Relaxed structures: Ba2Zr6BCl17

In Ba2Zr6BCl17, one Cl atom in 17 (site 4 of 4) was replaced by S or Se. All runs used one cell of 26 atoms, in which the atoms and the lattice relaxed.

S substituting for Cl (site 4 of 4) in Ba2Zr6BCl17 (I4/m), 1 in 17, spin-polarized, relaxed in PBEsol (VASP):
{"group": "I4/m", "cell": {"a": 11.548, "c": 9.742}, "sites": [["B", "2a", 0, 0, 0], ["Ba", "4d", 0, 0.5, 0.25], ["Cl", "8h", 0.0935, 0.6341, 0.5], ["Cl", "8h", 0.1319, 0.7202, 0], ["Cl", "16i", 0.0734, 0.21, 0.2566], ["S", "2b", 0, 0, 0.5], ["Zr", "4e", 0, 0, 0.2473], ["Zr", "8h", 0.0668, 0.1867, 0]]}

Se substituting for Cl (site 4 of 4) in Ba2Zr6BCl17 (I4/m), 1 in 17, spin-polarized, relaxed in PBEsol (VASP):
{"group": "I4/m", "cell": {"a": 11.479, "c": 9.962}, "sites": [["B", "2a", 0, 0, 0], ["Ba", "4d", 0, 0.5, 0.25], ["Cl", "8h", 0.0908, 0.3675, 0.5], ["Cl", "8h", 0.1358, 0.28, 0], ["Cl", "16i", 0.0716, 0.788, 0.2511], ["Se", "2b", 0, 0, 0.5], ["Zr", "4e", 0, 0, 0.2394], ["Zr", "8h", 0.0653, 0.8113, 0]]}
